Relaxed structures: Ag4In5

The outermost plane of In on both faces of a (100) film of Ag4In5 was replaced by Cu, Sn or Au. The film has 18 atoms in its cell. They relaxed, at the in-plane lattice that an earlier step gave it.

A (100) film of Ag4In5, about 10 Å thick, relaxed in PBEsol:
18
Lattice="11.7013 0 0 0 3.2792 0 0 0 22.8308" pbc="T T F"
In 3.248 0 6.406
Ag 7.825 0 7.897
In 5.518 1.64 8.04
In 1.114 1.64 8.191
Ag 10.641 0 9.274
Ag 3.485 0 9.392
In 8.433 1.64 10.065
Ag 6.116 0 10.836
In 1.168 0 11.099
In 3.911 1.64 11.732
Ag 10.665 1.64 11.995
In 8.348 0 12.766
Ag 1.595 1.64 13.439
Ag 6.14 1.64 13.557
In 3.965 0 14.64
In 11.263 0 14.791
Ag 8.956 1.64 14.934
In 1.832 1.64 16.425

A (100) film of Ag4In5, about 10 Å thick, relaxed in r2SCAN:
18
Lattice="11.7013 0 0 0 3.2792 0 0 0 22.8308" pbc="T T F"
In 3.276 0 6.304
Ag 7.908 0 7.792
In 5.565 1.64 7.88
In 1.131 1.64 8.084
Ag 10.655 0 9.174
Ag 3.518 0 9.334
In 8.418 1.64 10.04
Ag 6.107 0 10.837
In 1.185 0 11.079
In 3.895 1.64 11.752
Ag 10.674 1.64 11.994
In 8.363 0 12.791
Ag 1.562 1.64 13.497
Ag 6.126 1.64 13.656
In 3.949 0 14.747
In 11.216 0 14.951
Ag 8.873 1.64 15.039
In 1.804 1.64 16.527

A (100) film of Ag4In5, about 10 Å thick, with Sn for the outermost In, relaxed in PBEsol:
18
Lattice="11.7013 0 0 0 3.2792 0 0 0 23.0185" pbc="T T F"
Sn 3.316 0 6.633
Ag 7.875 0 7.983
In 5.558 1.64 8.122
In 1.159 1.64 8.27
Ag 10.67 0 9.3
Ag 3.507 0 9.504
In 8.477 1.64 10.157
Ag 6.121 0 10.925
In 1.16 0 11.18
In 3.92 1.64 11.839
Ag 10.66 1.64 12.093
In 8.304 0 12.862
Ag 1.572 1.64 13.514
Ag 6.111 1.64 13.718
In 3.921 0 14.749
In 11.223 0 14.896
Ag 8.906 1.64 15.036
Sn 1.763 1.64 16.385

A (100) film of Ag4In5, about 10 Å thick, with Sn for the outermost In, relaxed in r2SCAN:
18
Lattice="11.7013 0 0 0 3.2792 0 0 0 23.0185" pbc="T T F"
Sn 3.325 0 6.543
Ag 7.923 0 7.907
In 5.578 1.64 7.988
In 1.186 1.64 8.19
Ag 10.683 0 9.186
Ag 3.527 0 9.459
In 8.494 1.64 10.139
Ag 6.12 0 10.886
In 1.161 0 11.165
In 3.919 1.64 11.854
Ag 10.661 1.64 12.132
In 8.287 0 12.88
Ag 1.552 1.64 13.559
Ag 6.098 1.64 13.833
In 3.894 0 14.828
In 11.203 0 15.031
Ag 8.858 1.64 15.111
Sn 1.755 1.64 16.476

A (100) film of Ag4In5, about 10 Å thick, with Au for the outermost In, relaxed in PBEsol (doubtful: the cells may differ in a second way, such as a distortion that only some of them made, so their differences needn't come from the stated change):
18
Lattice="11.7013 0 0 0 3.2792 0 0 0 23.0185" pbc="T T F"
In 4.288 1.64 7.562
Au 2.097 0 7.944
In 11.541 1.64 7.951
Ag 6.487 0 8.163
Ag 9.35 0 8.805
Ag 4.216 0 10.088
In 7.458 1.64 10.247
In 1.308 0 10.616
Ag 10.575 1.64 10.824
Ag 6.206 0 12.194
In 3.772 1.64 12.402
In 9.323 0 12.772
Ag 0.864 1.64 12.931
Ag 7.431 1.64 14.213
Ag 10.294 1.64 14.856
In 5.24 0 15.067
Au 2.983 1.64 15.074
In 0.791 0 15.456

A (100) film of Ag4In5, about 10 Å thick, with Au for the outermost In, relaxed in r2SCAN (doubtful: the cells may differ in a second way, such as a distortion that only some of them made, so their differences needn't come from the stated change):
18
Lattice="11.7013 0 0 0 3.2792 0 0 0 23.0185" pbc="T T F"
In 4.291 1.64 7.4
In 11.553 1.64 7.85
Au 2.116 0 7.937
Ag 6.492 0 8.061
Ag 9.363 0 8.717
Ag 4.241 0 10.044
In 7.458 1.64 10.194
In 1.299 0 10.617
Ag 10.546 1.64 10.815
Ag 6.235 0 12.204
In 3.781 1.64 12.402
In 9.323 0 12.824
Ag 0.839 1.64 12.975
Ag 7.418 1.64 14.301
Ag 10.289 1.64 14.957
Au 2.964 1.64 15.081
In 5.228 0 15.169
In 0.789 0 15.619
